Relaxed structures: Ru2Hg2O7

In Ru2Hg2O7, every Ru atom was replaced by Os, Ir or Pt. Each began in the structure of Ru2Hg2O7, and the atoms and the lattice relaxed within its symmetry.

Ru2Hg2O7 (Fd-3m), relaxed in PBE (Quantum ESPRESSO):
{"group": "Fd-3m", "origin": 2, "cell": {"a": 10.294}, "sites": [["Hg", "16c", 0, 0, 0], ["O", "8a", 0.125, 0.125, 0.125], ["O", "48f", 0.0652, 0.375, 0.875], ["Ru", "16d", 0, 0, 0.5]]}

Os2Hg2O7 (Fd-3m), relaxed in PBE (Quantum ESPRESSO):
{"group": "Fd-3m", "origin": 2, "cell": {"a": 10.368}, "sites": [["Hg", "16c", 0, 0, 0], ["O", "8a", 0.125, 0.125, 0.125], ["O", "48f", 0.063, 0.375, 0.875], ["Os", "16d", 0, 0, 0.5]]}

Pt2Hg2O7 (Fd-3m), relaxed in PBE (Quantum ESPRESSO):
{"group": "Fd-3m", "origin": 2, "cell": {"a": 10.301}, "sites": [["Hg", "16c", 0, 0, 0], ["O", "8a", 0.125, 0.125, 0.125], ["O", "48f", 0.0776, 0.375, 0.875], ["Pt", "16d", 0, 0, 0.5]]}

Pt2Hg2O7 (Fd-3m), held on the lattice of Ru2Hg2O7, relaxed in PBE (Quantum ESPRESSO):
{"group": "Fd-3m", "origin": 2, "cell": {"a": 10.294}, "sites": [["Hg", "16c", 0, 0, 0], ["O", "8a", 0.125, 0.125, 0.125], ["O", "48f", 0.0777, 0.375, 0.875], ["Pt", "16d", 0, 0, 0.5]]}
